Relaxed structures: In2Si2O7

The amount of N in In2Si2O7 was varied, by putting it in place of one O atom (site 2 of 3) in cells of 33, 22 and 11 atoms. In each cell the atoms and the lattice relaxed.

N substituting for O (site 2 of 3) in In2Si2O7 (C2/m), 4.76% N, spin-polarized, relaxed in LDA (Quantum ESPRESSO):
{"group": "C2/m", "cell": {"a": 12.66, "b": 8.561, "c": 7.153, "beta": 93.82}, "sites": [["In", "4h", 0, 0.1931, 0.5], ["In", "8j", 0.1648, 0.3064, 0.1655], ["N", "2a", 0, 0, 0], ["O", "4i", 0.0563, 0, 0.6675], ["O", "4i", 0.1069, 0.5, 0.0024], ["O", "4i", 0.1672, 0.5, 0.6681], ["O", "4i", 0.2255, 0.5, 0.3314], ["O", "8j", 0.0057, 0.3432, 0.271], ["O", "8j", 0.1602, 0.1567, 0.3974], ["O", "8j", 0.1769, 0.1578, 0.9338], ["Si", "4i", 0.0626, 0.5, 0.7845], ["Si", "4i", 0.1089, 0, 0.8823], ["Si", "4i", 0.2294, 0, 0.451]]}

N substituting for O (site 2 of 3) in In2Si2O7 (C2/m), 7.14% N, spin-polarized, relaxed in LDA (Quantum ESPRESSO):
{"group": "C2/m", "cell": {"a": 10.148, "b": 8.567, "c": 6.584, "beta": 115.4}, "sites": [["In", "8j", 0.2462, 0.1937, 0.7464], ["N", "2d", 0, 0.5, 0.5], ["O", "2a", 0, 0, 0], ["O", "4i", 0.1074, 0, 0.7127], ["O", "4i", 0.1101, 0.5, 0.2205], ["O", "8j", 0.1419, 0.1566, 0.376], ["O", "8j", 0.1437, 0.343, 0.8883], ["Si", "4i", 0.0463, 0, 0.2665], ["Si", "4i", 0.0493, 0.5, 0.7755]]}

N substituting for O (site 2 of 3) in In2Si2O7 (C2/m), 14.3% N, spin-polarized, relaxed in LDA (Quantum ESPRESSO):
{"group": "C2/m", "cell": {"a": 6.595, "b": 8.612, "c": 4.753, "beta": 104.89}, "sites": [["In", "4g", 0, 0.3065, 0], ["N", "2c", 0, 0, 0.5], ["O", "4i", 0.1092, 0.5, 0.2844], ["O", "8j", 0.2416, 0.1557, 0.2088], ["Si", "4i", 0.2226, 0, 0.3967]]}
